Relaxed structures: GeBi4Te7

Shear strain was applied to GeBi4Te7 between [1-100] and [0001]. The strain is the decrease of the right angle between them, in hundredths of a radian. Indices refer to the conventional cell of the ordered crystal (P-3m1). Only the atoms relaxed in the strained cells.

GeBi4Te7 (P-3m1), +2.25% shear strain between [1-100] and [0001], relaxed in rev-vdW-DF2 (VASP):
{"group": "C2/m", "cell": {"a": 7.603, "b": 4.389, "c": 24.005, "beta": 91.29}, "sites": [["Bi", "4i", 0.1637, 0.5, 0.4146], ["Bi", "4i", 0.1717, 0.5, 0.1551], ["Ge", "2a", 0, 0, 0], ["Te", "2c", 0, 0, 0.5], ["Te", "4i", 0.0086, 0, 0.2281], ["Te", "4i", 0.1646, 0.5, 0.9313], ["Te", "4i", 0.1733, 0.5, 0.6585]]}

GeBi4Te7 (P-3m1), +4.5% shear strain between [1-100] and [0001], relaxed in rev-vdW-DF2 (VASP):
{"group": "C2/m", "cell": {"a": 7.604, "b": 4.389, "c": 24.009, "beta": 92.58}, "sites": [["Bi", "4i", 0.1612, 0.5, 0.4149], ["Bi", "4i", 0.1764, 0.5, 0.1546], ["Ge", "2a", 0, 0, 0], ["Te", "2c", 0, 0, 0.5], ["Te", "4i", 0.0168, 0, 0.2274], ["Te", "4i", 0.1627, 0.5, 0.9316], ["Te", "4i", 0.1796, 0.5, 0.6581]]}

GeBi4Te7 (P-3m1), +6.75% shear strain between [1-100] and [0001], relaxed in rev-vdW-DF2 (VASP) (doubtful):
{"group": "C2/m", "cell": {"a": 7.607, "b": 4.389, "c": 24.017, "beta": 93.87}, "sites": [["Bi", "4i", 0.1582, 0.5, 0.4154], ["Bi", "4i", 0.1819, 0.5, 0.1535], ["Ge", "2a", 0, 0, 0], ["Te", "2c", 0, 0, 0.5], ["Te", "4i", 0.026, 0, 0.2262], ["Te", "4i", 0.1604, 0.5, 0.932], ["Te", "4i", 0.1864, 0.5, 0.6574]]}
